Orthorhombic WTi3C4 from first principles

This crystal was modelled from WSi3C4 (Amm2; itself made from SiC by substitution) by replacing Si by Ti.

How was it computed?
Our DFT code relaxed the cell in r2SCAN, with our DFT code's soft PAW datasets, plane waves to 500 eV, Gaussian smearing of 0.1 eV. A copy was also relaxed with the hybrid HSE06 (our DFT code), PBEsol (our DFT code) and the machine-learned potential PET-OMAD-S.

Computing times, on virtual CPUs of a shared AMD EPYC server
Method | k-points | One run
r2SCAN (our DFT code) | 12×7×7 | 70 s on 1 CPU
PBEsol (our DFT code) | 12×7×7 | 67 s on 1 CPU
r2SCAN+SOC (our DFT code) | 12×7×7 | 80 s on 2 CPUs
TM (VASP) | 12×7×7 | not given
HSE06 (our DFT code) | 10×6×6 | 68 s on 4 CPUs
PET-OMAD-S | n/a | under 1 s on 1 CPU
PBEsol+DMFT (w2dynamics) | 10×6×6 | not given
One run is the wall time to compute the 8-atom cell from scratch, at fixed geometry with those k-points, plus any analysis of its bands, orbitals and charges, which differs between methods. DMFT's k-points and times are for primitive cells, which can have fewer atoms, and one run covers its bands and all the iterations of its loop.

The formation energy's elemental references include diamond-cubic C. HSE06 tends to make a metal's bands too wide and its moments too large, so a GGA is often nearer to measurement. The density of states is a broadened average over interpolated bands, and can be 20% or more from the value at the Fermi level itself.

What does the calculation predict?
Property | r2SCAN | HSE06 | PBEsol | PET-OMAD-S
Formation energy (eV/atom) | −0.244 | −0.154 | −0.058 | −0.055
Volume per atom (Å³) | 13.02 | 12.85 | 12.78 | 12.81
Bulk modulus (GPa) | n/a | n/a | 193 | 182
Density of states at E_F (states/eV per atom) | 0.40 | 0.31 | 0.43 | n/a
Shear modulus (GPa) | n/a | n/a | 64 | 56
Debye temperature from elasticity (K) | n/a | n/a | 463 | 436
Highest phonon at Γ (cm⁻¹) | 766 | 784 | 764 | 763

It has no band gap in r2SCAN, and the states at the Fermi level are mainly Ti d and W d. It has none in HSE06 either. Dynamical mean-field theory (PBEsol+DMFT in w2dynamics; U = 3.7 eV and J = 0.57 eV on Ti d) describes the paramagnet at 600 K. Such results depend on U and J. The paramagnet is a Fermi liquid. It has a mass enhancement of 1.1 and no large unscreened d moment.

What is known of its stability?
At 0 K, r2SCAN finds no imaginary vibration at the zone centre.

Where are the atoms?
The crystal is orthorhombic, Amm2 (No. 38), with a = 3.325 Å, b = 6.639 Å, c = 9.434 Å. Its sites are C 2a (0, 0, 0.000), 4e (1/2, 0.257, 0.247), 2a (0, 0, 0.506); Ti 4d (0, 0.255, 0.375), 2b (1/2, 0, 0.122); W 2b (1/2, 0, 0.627).